Orthorhombic Sr4MoWO8 from first principles

This crystal was derived from Sr2MoO4 (I4/mmm) by replacing 50% of the Mo by W in an ordered pattern.

Method
VASP relaxed the cell in r2SCAN, with PBE PAW potentials (O, Sr_sv, Mo_sv, W_sv), a 520 eV cutoff, Gaussian smearing of 0.1 eV. A copy was also relaxed with PBEsol (VASP) and the machine-learned potential MACE-MPA-0.

Computing times, on virtual CPUs of a shared AMD EPYC server
Method | k-points | One run
r2SCAN (VASP) | 6×5×6 | not given
r2SCAN (GPAW) | 6×5×6 | 15 min on 8 CPUs
PBEsol (VASP) | 6×5×6 | not given
MS2 (VASP) | 6×5×6 | not given
TM (VASP) | 6×5×6 | not given
HSE06 (VASP) | 3×3×3 | not given
MACE-MPA-0 | n/a | under 1 s on 1 CPU
PBEsol+DMFT (w2dynamics) | 6×6×6 | not given
One run is the wall time to compute the 14-atom cell from scratch, at fixed geometry with those k-points, plus any analysis of its bands, orbitals and charges, which differs between methods. DMFT's k-points and times are for primitive cells, which can have fewer atoms, and one run covers its bands and all the iterations of its loop.

A machine-learned potential finds that this structure, once disturbed, distorts and gains at least 10 meV per atom. r2SCAN tends to overstate a metal's moments. The density of states is a broadened average over interpolated bands, and can be 20% or more from the value at the Fermi level itself. The spins were started parallel, and another order may lie lower.

Properties
Property | Method and value
Formation energy (eV/atom) | r2SCAN gives −2.766
Spin moment per atom (μB) | r2SCAN gives 0.14, PBEsol gives 0.08
Volume per atom (Å³) | r2SCAN gives 14.35, MACE-MPA-0 gives 14.95
Density of states within 0.4 eV of E_F (states/eV per atom) | r2SCAN gives 0.25, PBEsol gives 0.33

It has no band gap in r2SCAN, and the states at the Fermi level are mainly W d. Dynamical mean-field theory (PBEsol+DMFT in w2dynamics; U = 3.7 eV and J = 0.53 eV on Mo d; a static U of 8 eV on O p) describes the paramagnet at 600 K. Such results depend on U and J, and some true Mott insulators stay metals. The paramagnet is a metal whose quasiparticles are damped, so its mass enhancement is rough. It has a mass enhancement of 2.7 and unscreened d moments of up to 1.7 μB.

Stability
At 0 K, MACE-MPA-0 finds it unstable, with imaginary vibration at the zone centre (down to 108i cm⁻¹).

Structure
The crystal is orthorhombic (Cmmm). Its primitive cell in extended XYZ format, in Å:
14
Lattice="3.9683 3.9683 0 3.9639 -3.9639 0 -1.9842 -1.9842 -6.3865" pbc="T T T"
O 3.961 2.034 0
O 3.972 -2.029 0
O 5.998 -0.003 0
O 1.935 0.008 0
O 3.966 0.002 -2.121
O 0 0 -2.037
O 1.984 1.984 -4.35
O 1.982 -1.982 -4.266
Sr 1.984 1.984 -1.875
Sr 1.982 -1.982 -1.879
Sr 3.966 0.002 -4.508
Sr 0 0 -4.512
W 0 0 0
Mo 3.966 0.002 0